Relaxed structures: InSe

In InSe, every In atom was replaced by Al or Ga. Each began in the structure of InSe, and the atoms and the lattice relaxed within its symmetry.

InSe (Pnnm), relaxed in WC (SIESTA) (doubtful: it relaxed to a cell whose proportions differ from the given one's by over 8%):
{"group": "Pnnm", "cell": {"a": 4.416, "b": 11.23, "c": 4.158}, "sites": [["In", "4g", 0.1048, 0.1183, 0], ["Se", "4g", 0.0051, 0.3535, 0]]}

AlSe (Pnnm), relaxed in r2SCAN+D4 (our DFT code):
{"group": "Pnnm", "cell": {"a": 5.836, "b": 9.45, "c": 3.807}, "sites": [["Al", "4g", 0.077, 0.1279, 0], ["Se", "4g", 0.1721, 0.6645, 0]]}

AlSe (Pnnm), relaxed in mBEEF (VASP):
{"group": "Pnnm", "cell": {"a": 5.982, "b": 9.396, "c": 3.831}, "sites": [["Al", "4g", 0.0706, 0.1296, 0], ["Se", "4g", 0.189, 0.669, 0]]}

AlSe (Pnnm), relaxed in LDA (CP2K):
{"group": "Pnnm", "cell": {"a": 5.628, "b": 9.529, "c": 3.767}, "sites": [["Al", "4g", 0.079, 0.1263, 0], ["Se", "4g", 0.1573, 0.6605, 0]]}

GaSe (Pnnm), relaxed in r2SCAN (our DFT code):
{"group": "Pnnm", "cell": {"a": 5.893, "b": 9.3, "c": 3.839}, "sites": [["Ga", "4g", 0.0666, 0.1254, 0], ["Se", "4g", 0.1809, 0.6616, 0]]}

GaSe (Pnnm), relaxed in PBEsol (our DFT code):
{"group": "Pnnm", "cell": {"a": 5.756, "b": 9.378, "c": 3.816}, "sites": [["Ga", "4g", 0.0681, 0.1244, 0], ["Se", "4g", 0.1699, 0.6589, 0]]}

GaSe (Pnnm), relaxed in r2SCAN+D4 (our DFT code):
{"group": "Pnnm", "cell": {"a": 5.782, "b": 9.336, "c": 3.819}, "sites": [["Ga", "4g", 0.0693, 0.1242, 0], ["Se", "4g", 0.1733, 0.6607, 0]]}
